LiAuTe (Fddd)

The starting structure is that of LiAuS (Fddd), with S replaced by Te.

VASP relaxed the cell in PBE, with PBE PAW potentials (Li_sv, Te, Au), a 520 eV cutoff, Gaussian smearing of 0.02 eV. That geometry also served for the hybrid HSE06@PBE (GPAW). A copy was also relaxed with the machine-learned potential PET-OMAD-S.

Computing times, on virtual CPUs of a shared server
Method | k-points | One run
PBE (VASP) | 5×5×5 | not given
HSE06@PBE (GPAW) | 3×3×3 | 3.7 min on 4 CPUs
PET-OMAD-S | n/a | under 1 s on 1 CPU
One run is the wall time to compute the 12-atom cell from scratch, at fixed geometry with those k-points, plus any analysis of its bands, orbitals and charges, which differs between methods.

The HSE06@PBE k-mesh misses a band edge, which was reached by a step of 0.24 eV along the PBE bands. Spin-orbit coupling is left out of the properties listed below, though the crystal holds Te.

The crystal is orthorhombic (Fddd). Its primitive cell in fractional coordinates:
a, b, c = 8, 7.786, 7.406 Å; α, β, γ = 63.49°, 60.57°, 55.93°
Li 0.1734 0.1734 0.8266
Li 0.8266 0.8266 0.1734
Li 0.0766 0.0766 0.4234
Li 0.4234 0.4234 0.0766
Te 0.0397 0.4603 0.4603
Te 0.7897 0.2103 0.2103
Te 0.4603 0.0397 0.0397
Te 0.2103 0.7897 0.7897
Au 0.625 0.625 0.625
Au 0.125 0.625 0.625
Au 0.625 0.625 0.125
Au 0.625 0.125 0.625

Property | Method and value
Band gap (eV) | PBE gives 1.25, HSE06@PBE gives 1.82
Formation energy (eV/atom) | PBE gives −0.525, PET-OMAD-S gives −0.409
Volume per atom (Å³) | PBE gives 26.95, PET-OMAD-S gives 25.44
Bulk modulus (GPa) | PET-OMAD-S gives 26
Harmonic-mean electron mass (m_e) | PBE gives 0.384
Harmonic-mean hole mass (m_e) | PBE gives 0.58

In PBE the gap is indirect; the valence edge is mainly Te p and Au d.

At 0 K, PET-OMAD-S finds a vibration that is very soft or unstable.